Relaxed structures: AlSb

Biaxial strain was applied to AlSb in the (001) plane. Positive strain is tensile. The atoms and the rest of the lattice relaxed, so that the only stress is the imposed one.

AlSb (F-43m), relaxed in LDA (VASP):
{"group": "F-43m", "cell": {"a": 6.13}, "sites": [["Al", "4a", 0, 0, 0], ["Sb", "4d", 0.25, 0.25, 0.75]]}

AlSb (F-43m), -1.5% biaxial strain in the (001) plane, relaxed in LDA (VASP):
{"group": "I-4m2", "cell": {"a": 4.269, "c": 6.222}, "sites": [["Al", "2a", 0, 0, 0], ["Sb", "2c", 0, 0.5, 0.25]]}

AlSb (F-43m), -3% biaxial strain in the (001) plane, relaxed in LDA (VASP):
{"group": "I-4m2", "cell": {"a": 4.204, "c": 6.312}, "sites": [["Al", "2a", 0, 0, 0], ["Sb", "2c", 0, 0.5, 0.25]]}

AlSb (F-43m), -4.5% biaxial strain in the (001) plane, relaxed in LDA (VASP):
{"group": "I-4m2", "cell": {"a": 4.139, "c": 6.4}, "sites": [["Al", "2a", 0, 0, 0], ["Sb", "2c", 0, 0.5, 0.25]]}

AlSb (F-43m), -4.5% biaxial strain in the (001) plane, other dimensions held, relaxed in LDA (VASP):
{"group": "I-4m2", "cell": {"a": 4.139, "c": 6.13}, "sites": [["Al", "2a", 0, 0, 0], ["Sb", "2c", 0, 0.5, 0.25]]}
